Computed properties of Ge3Si3N8 (Cc)

The starting structure is that of Si3N4 (P31c), with half of the Si replaced by Ge in one ordered arrangement.

PBE: plane-wave DFT, gave the structure
MACE-MPA-0: machine-learned potential, relaxed for itself

Computing times, on virtual CPUs of a shared Intel Xeon (Granite Rapids) server
Method | k-points | One run
PBE | 4×3×3 | 95 s on 2 CPUs
r2SCAN | 4×3×3 | 2.1 min on 1 CPU
HSE03 | 2×2×2 | 6.1 min on 1 CPU
MACE-MPA-0 | n/a | under 1 s on 1 CPU
One run is the wall time to compute the 28-atom cell from scratch, at fixed geometry with those k-points, plus any analysis of its bands, orbitals and charges, which differs between methods.

The crystal is monoclinic, Cc (No. 9), with a = 8.023 Å, b = 14.034 Å, c = 5.827 Å, β = 90.6°. Its sites are N 4a (0.350, 0.3058, 0.453), 4a (0.283, 0.6787, 0.478), 4a (0.366, 0.0211, 0.468), 4a (0.007, 0.0055, 0.489), 4a (0.167, 0.1575, 0.244), 4a (0.490, 0.1635, 0.145), 4a (0.162, 0.1561, 0.724), 4a (0.173, 0.5049, 0.239); Si 4a (0.466, 0.0411, 0.198), 4a (0.175, 0.0835, 0.486), 4a (0.326, 0.2408, 0.198); Ge 4a (0.202, 0.7149, 0.190), 4a (0.045, 0.1241, 0.985), 4a (0.288, 0.5470, 0.499). Si has 4 N at 1.72 to 1.79 Å; Ge has 4 N at 1.83 to 1.86 Å.

At 0 K, PBE finds no imaginary vibration at the zone centre.

Formation energy (eV/atom): PBE gives −0.523, MACE-MPA-0 gives −0.626
Bulk modulus (GPa): PBE gives 191, MACE-MPA-0 gives 183
Shear modulus (GPa): PBE gives 108, MACE-MPA-0 gives 101